Monoclinic Al5In3P2N2Sb4 from first principles

Al5In3P2N2Sb4 was modelled from In4PAsSb2 (Pm; itself made from InSb by substitution) by replacing 62.5% of the In by Al in an ordered pattern, then replacing As by N.

Structure relaxed by PBEsol in the program VASP. Relaxed separately: the machine-learned potential PET-OMat-S.

Computing times, on virtual CPUs of a shared server
Method | k-points | One run
PBEsol (VASP) | 5×5×5 | 3.7 min on 8 CPUs
PET-OMat-S | n/a | under 1 s on 1 CPU
One run is the wall time to compute the 16-atom cell from scratch, at fixed geometry with those k-points, plus any analysis of its bands, orbitals and charges, which differs between methods.

The density of states is a broadened average over interpolated bands, and can be 20% or more from the value at the Fermi level itself. The formation energy's elemental references include orthorhombic P.

The crystal is monoclinic (Cm). Its primitive cell in POSCAR format:
Al5In3P2N2Sb4
1.0
-4.6758 -4.7943 -3.7533
4.6758 4.7943 -3.7533
5.2718 -4.9152 3.7533
P N In Al Sb
2 2 3 5 4
Direct
0.6178 0.0145 0.1323
0.1419 0.503 0.1449
0.7227 0.6018 0.8245
0.2365 0.0929 0.8294
0.8936 0.446 0.8396
0.319 0.3003 0.1193
0.7912 0.8103 0.1015
0.3843 0.9564 0.8408
0.4221 0.8846 0.312
0.9274 0.3899 0.312
0.4008 0.3388 0.7392
0.9004 0.8384 0.7392
0.2442 0.0944 0.3691
0.7747 0.6249 0.3691
0.6456 0.9858 0.6635
0.1777 0.5179 0.6635

At 0 K, PET-OMat-S finds no imaginary vibration at the zone centre.

Method | Formation energy (eV/atom) | Volume per atom (Å³) | Bulk modulus (GPa) | Density of states within 0.4 eV of E_F (states/eV per atom)
PBEsol | −0.140 | 22.64 | n/a | 0.26
PET-OMat-S | −0.156 | 23.31 | 62 | n/a

It has no band gap in PBEsol.